Trigonal Ta5NbN6 from first principles

The starting structure is that of TaN (P6_3mc), with 1/6 of the Ta replaced by Nb in one ordered arrangement.

How was it computed?
The geometry is from PBEsol (VASP, 520 eV cutoff) under symmetry constraints. Single-point runs followed with r2SCAN (VASP). Values from the machine-learned potential MACE-MPA-0 follow a separate relaxation.

Computing times, on virtual CPUs of a shared server
Method | k-points | One run
PBEsol (VASP) | 8×8×8 | 3.5 min on 8 CPUs
r2SCAN (VASP) | 8×8×8 | 6.2 min on 12 CPUs
MACE-MPA-0 | n/a | under 1 s on 1 CPU
One run is the wall time to compute the 12-atom cell from scratch, at fixed geometry with those k-points, plus any analysis of its bands, orbitals and charges, which differs between methods.

A machine-learned potential finds that this structure, once disturbed, distorts and gains at least 82 meV per atom. The density of states is a broadened average over interpolated bands, and can be 20% or more from the value at the Fermi level itself.

Where are the atoms?
data_Ta5NbN6
_symmetry_space_group_name_H-M 'R3'
_symmetry_Int_Tables_number 146
_cell_length_a 5.421
_cell_length_b 5.421
_cell_length_c 18.131
_cell_angle_alpha 90
_cell_angle_beta 90
_cell_angle_gamma 120
loop_
_atom_site_label
_atom_site_fract_x
_atom_site_fract_y
_atom_site_fract_z
N1 0 0 0.4509
N2 0.3348 0.3319 0.2849
N3 0 0 0.7869
N4 0 0 0.1184
Nb1 0 0 0.678
Ta1 0 0 0.3421
Ta2 0.3325 0.3341 0.1764
Ta3 0 0 0.0097

What is known of its stability?
At 0 K, MACE-MPA-0 finds it unstable, with imaginary vibration at the zone centre (down to 73i cm⁻¹).

What does the calculation predict?
Method | Formation energy (eV/atom) | Volume per atom (Å³) | Density of states within 0.4 eV of E_F (states/eV per atom)
PBEsol | −0.913 | 12.82 | 0.26
MACE-MPA-0 | −0.825 | 12.66 | n/a
r2SCAN | n/a | n/a | 0.22

It has no band gap in PBEsol.